Relaxed structures: CsBa2Nb3O10

One point defect at a time was put into CsBa2Nb3O10: O vacancy (site 4 of 4); Ba vacancy. The perfect cell has 32 atoms. Its lattice was held, and the atoms relaxed.

CsBa2Nb3O10 (P4/mmm), relaxed in r2SCAN (VASP):
{"group": "P4/mmm", "cell": {"a": 3.977, "c": 15.762}, "sites": [["Ba", "2g", 0, 0, 0.3565], ["Cs", "1a", 0, 0, 0], ["Nb", "1d", 0.5, 0.5, 0.5], ["Nb", "2h", 0.5, 0.5, 0.2101], ["O", "2e", 0, 0.5, 0.5], ["O", "2h", 0.5, 0.5, 0.0988], ["O", "2h", 0.5, 0.5, 0.3753], ["O", "4i", 0, 0.5, 0.2348]]}

CsBa2Nb3O10 (P4/mmm), relaxed in PBEsol (Quantum ESPRESSO):
{"group": "P4/mmm", "cell": {"a": 3.967, "c": 15.622}, "sites": [["Ba", "2g", 0, 0, 0.3566], ["Cs", "1a", 0, 0, 0], ["Nb", "1d", 0.5, 0.5, 0.5], ["Nb", "2h", 0.5, 0.5, 0.2108], ["O", "2e", 0, 0.5, 0.5], ["O", "2h", 0.5, 0.5, 0.0983], ["O", "2h", 0.5, 0.5, 0.3744], ["O", "4i", 0, 0.5, 0.2352]]}

A neutral O vacancy (site 4 of 4) in CsBa2Nb3O10 (P4/mmm), 32-atom cell, spin-polarized, relaxed in r2SCAN (VASP):
31
Lattice="-3.9769 3.9769 0 -3.9769 -3.9769 0 3.9769 0 15.762" pbc="T T T"
Cs -3.977 -0.001 0.016
Cs 0 0.001 0.016
O -2.151 -1.988 1.655
O -1.826 1.988 1.655
Nb -1.914 -1.988 3.401
Nb -2.063 1.988 3.401
O -5.965 0 3.746
O -1.988 0 3.746
O -3.977 1.988 3.722
Ba -3.977 0.008 5.706
Ba 0 -0.008 5.706
O -2.055 -1.988 5.817
O -1.922 1.988 5.817
O -5.965 0 7.821
O -1.988 0 7.821
O -3.977 1.988 7.765
O -3.977 -1.988 7.852
Nb -1.993 -1.988 7.859
Nb -1.984 1.988 7.859
O -1.968 -1.988 9.796
O -2.009 1.988 9.796
Ba -3.977 -0.003 10.129
Ba 0 0.003 10.129
O 0 -1.988 12.046
O -1.988 0 12.041
O 1.988 0 12.041
O 0 1.988 12.035
Nb -1.988 -1.988 12.451
Nb -1.989 1.988 12.451
O -1.991 -1.988 14.206
O -1.986 1.988 14.206

A neutral O vacancy (site 4 of 4) in CsBa2Nb3O10 (P4/mmm), 32-atom cell, spin-polarized, relaxed in PBEsol (Quantum ESPRESSO):
31
Lattice="-3.9667 3.9667 0 -3.9667 -3.9667 0 3.9667 0 15.6219" pbc="T T T"
Cs -3.967 -3.955 0.017
Cs -3.967 -0.011 0.017
O -2.181 -1.983 1.642
O -1.786 1.983 1.642
Nb -1.911 -1.983 3.386
Nb -2.056 1.983 3.386
O -5.95 0 3.719
O -1.983 0 3.719
O -3.967 1.983 3.681
Ba -3.967 0.008 5.662
Ba 0 -0.008 5.662
O -2.052 -1.983 5.751
O -1.915 1.983 5.751
O -3.967 1.983 7.693
O -3.967 -1.983 7.783
Nb -1.988 -1.983 7.791
O -5.95 0 7.751
O -1.983 0 7.751
Nb -1.979 1.983 7.791
O -1.963 -1.983 9.725
O -2.004 1.983 9.725
Ba -3.967 -0.003 10.036
Ba 0 0.003 10.036
O 0 -1.983 11.931
O -1.983 0 11.925
O 1.983 0 11.925
O 0 1.983 11.918
Nb -1.983 -1.983 12.326
Nb -1.984 1.983 12.326
O -1.988 -1.983 14.085
O -1.979 1.983 14.085

A neutral Ba vacancy in CsBa2Nb3O10 (P4/mmm), 32-atom cell, spin-polarized, relaxed in r2SCAN (VASP):
{"group": "I4mm", "cell": {"a": 5.624, "c": 31.524}, "sites": [["Ba", "2a", 0, 0, 0.3204], ["Ba", "2a", 0, 0, 0.6789], ["Ba", "2a", 0, 0, 0.8211], ["Cs", "2a", 0, 0, 0.0053], ["Cs", "2a", 0, 0, 0.5056], ["Nb", "4b", 0, 0.5, 0.1083], ["Nb", "4b", 0, 0.5, 0.2487], ["Nb", "4b", 0, 0.5, 0.3952], ["O", "4b", 0, 0.5, 0.0521], ["O", "4b", 0, 0.5, 0.1843], ["O", "4b", 0, 0.5, 0.3101], ["O", "4b", 0, 0.5, 0.4506], ["O", "8c", 0.2458, 0.2458, 0.6181], ["O", "8c", 0.2469, 0.2469, 0.7482], ["O", "8c", 0.2499, 0.2499, 0.3817]]}

A neutral Ba vacancy in CsBa2Nb3O10 (P4/mmm), 32-atom cell, spin-polarized, relaxed in PBEsol (Quantum ESPRESSO):
{"group": "I4mm", "cell": {"a": 5.61, "c": 31.244}, "sites": [["Ba", "2a", 0, 0, 0.3189], ["Ba", "2a", 0, 0, 0.6794], ["Ba", "2a", 0, 0, 0.8196], ["Cs", "2a", 0, 0, 0.0043], ["Cs", "2a", 0, 0, 0.5049], ["Nb", "4b", 0, 0.5, 0.1094], ["Nb", "4b", 0, 0.5, 0.2468], ["Nb", "4b", 0, 0.5, 0.3938], ["O", "4b", 0, 0.5, 0.0524], ["O", "4b", 0, 0.5, 0.1853], ["O", "4b", 0, 0.5, 0.3113], ["O", "4b", 0, 0.5, 0.45], ["O", "8c", 0.2458, 0.2458, 0.6184], ["O", "8c", 0.2462, 0.2462, 0.7494], ["O", "8c", 0.2498, 0.2498, 0.3813]]}
